Relaxed structures: Sr3Ag2Zn2Sb4

Shear strain was applied to Sr3Ag2Zn2Sb4 between [1-100] and [0001]. The strain is the decrease of the right angle between them, in hundredths of a radian. Indices refer to the conventional cell of the ordered crystal (P-3m1). Only the atoms relaxed in the strained cells.

Sr3Ag2Zn2Sb4 (P-3m1), +2.25% shear strain between [1-100] and [0001], relaxed in r2SCAN (VASP):
{"group": "C2/m", "cell": {"a": 8.122, "b": 4.689, "c": 16.318, "beta": 91.29}, "sites": [["Ag", "4i", 0.1687, 0.5, 0.1379], ["Sb", "4i", 0.1648, 0.5, 0.8658], ["Sb", "4i", 0.1742, 0.5, 0.3949], ["Sr", "2a", 0, 0, 0], ["Sr", "4i", 0.0043, 0, 0.2705], ["Zn", "4i", 0.1585, 0.5, 0.564]]}

Sr3Ag2Zn2Sb4 (P-3m1), +2.25% shear strain between [1-100] and [0001], relaxed in PBEsol (VASP):
{"group": "C2/m", "cell": {"a": 8.051, "b": 4.648, "c": 15.997, "beta": 91.29}, "sites": [["Ag", "4i", 0.1697, 0.5, 0.1395], ["Sb", "4i", 0.1638, 0.5, 0.8664], ["Sb", "4i", 0.1784, 0.5, 0.3944], ["Sr", "2a", 0, 0, 0], ["Sr", "4i", 0.0065, 0, 0.2706], ["Zn", "4i", 0.1541, 0.5, 0.5659]]}

Sr3Ag2Zn2Sb4 (P-3m1), +4.5% shear strain between [1-100] and [0001], relaxed in r2SCAN (VASP):
{"group": "C2/m", "cell": {"a": 8.123, "b": 4.689, "c": 16.321, "beta": 92.58}, "sites": [["Ag", "4i", 0.1718, 0.5, 0.1379], ["Sb", "4i", 0.1618, 0.5, 0.8658], ["Sb", "4i", 0.185, 0.5, 0.3951], ["Sr", "2a", 0, 0, 0], ["Sr", "4i", 0.0108, 0, 0.2704], ["Zn", "4i", 0.147, 0.5, 0.563]]}

Sr3Ag2Zn2Sb4 (P-3m1), +4.5% shear strain between [1-100] and [0001], relaxed in PBEsol (VASP):
{"group": "C2/m", "cell": {"a": 8.053, "b": 4.648, "c": 16.0, "beta": 92.58}, "sites": [["Ag", "4i", 0.1729, 0.5, 0.1396], ["Sb", "4i", 0.1609, 0.5, 0.8663], ["Sb", "4i", 0.189, 0.5, 0.3946], ["Sr", "2a", 0, 0, 0], ["Sr", "4i", 0.0128, 0, 0.2707], ["Zn", "4i", 0.1432, 0.5, 0.5646]]}

Sr3Ag2Zn2Sb4 (P-3m1), +6.75% shear strain between [1-100] and [0001], relaxed in r2SCAN (VASP):
{"group": "C2/m", "cell": {"a": 8.126, "b": 4.689, "c": 16.327, "beta": 93.87}, "sites": [["Ag", "4i", 0.1731, 0.5, 0.1379], ["Sb", "4i", 0.1605, 0.5, 0.8657], ["Sb", "4i", 0.189, 0.5, 0.3953], ["Sr", "2a", 0, 0, 0], ["Sr", "4i", 0.0136, 0, 0.2704], ["Zn", "4i", 0.1432, 0.5, 0.5625]]}

Sr3Ag2Zn2Sb4 (P-3m1), +6.75% shear strain between [1-100] and [0001], relaxed in PBEsol (VASP):
{"group": "C2/m", "cell": {"a": 8.055, "b": 4.648, "c": 16.006, "beta": 93.87}, "sites": [["Ag", "4i", 0.1751, 0.5, 0.1398], ["Sb", "4i", 0.1588, 0.5, 0.8662], ["Sb", "4i", 0.1958, 0.5, 0.3951], ["Sr", "2a", 0, 0, 0], ["Sr", "4i", 0.0173, 0, 0.2709], ["Zn", "4i", 0.1362, 0.5, 0.5636]]}
